Relaxed structures: CuGaTe2

A uniaxial stress strained CuGaTe2 along [001]. Positive strain is tensile. The atoms and the rest of the lattice relaxed, so that the only stress is the imposed one.

CuGaTe2 (I-42d), -1.5% uniaxial strain along [001], relaxed in PBE (GPAW):
{"group": "I-42d", "cell": {"a": 6.125, "c": 11.981}, "sites": [["Cu", "4a", 0, 0, 0], ["Ga", "4b", 0, 0, 0.5], ["Te", "8d", 0.2374, 0.75, 0.125]]}

CuGaTe2 (I-42d), -0.75% uniaxial strain along [001], relaxed in PBE (GPAW):
{"group": "I-42d", "cell": {"a": 6.109, "c": 12.072}, "sites": [["Cu", "4a", 0, 0, 0], ["Ga", "4b", 0, 0, 0.5], ["Te", "8d", 0.2372, 0.75, 0.125]]}

CuGaTe2 (I-42d), +0.75% uniaxial strain along [001], relaxed in PBE (GPAW):
{"group": "I-42d", "cell": {"a": 6.077, "c": 12.255}, "sites": [["Cu", "4a", 0, 0, 0], ["Ga", "4b", 0, 0, 0.5], ["Te", "8d", 0.2369, 0.75, 0.125]]}

CuGaTe2 (I-42d), +1.5% uniaxial strain along [001], relaxed in PBE (GPAW):
{"group": "I-42d", "cell": {"a": 6.062, "c": 12.346}, "sites": [["Cu", "4a", 0, 0, 0], ["Ga", "4b", 0, 0, 0.5], ["Te", "8d", 0.2367, 0.75, 0.125]]}

CuGaTe2 (I-42d), +1.5% uniaxial strain along [001], other dimensions held, relaxed in PBE (GPAW):
{"group": "I-42d", "cell": {"a": 6.093, "c": 12.346}, "sites": [["Cu", "4a", 0, 0, 0], ["Ga", "4b", 0, 0, 0.5], ["Te", "8d", 0.2369, 0.75, 0.125]]}
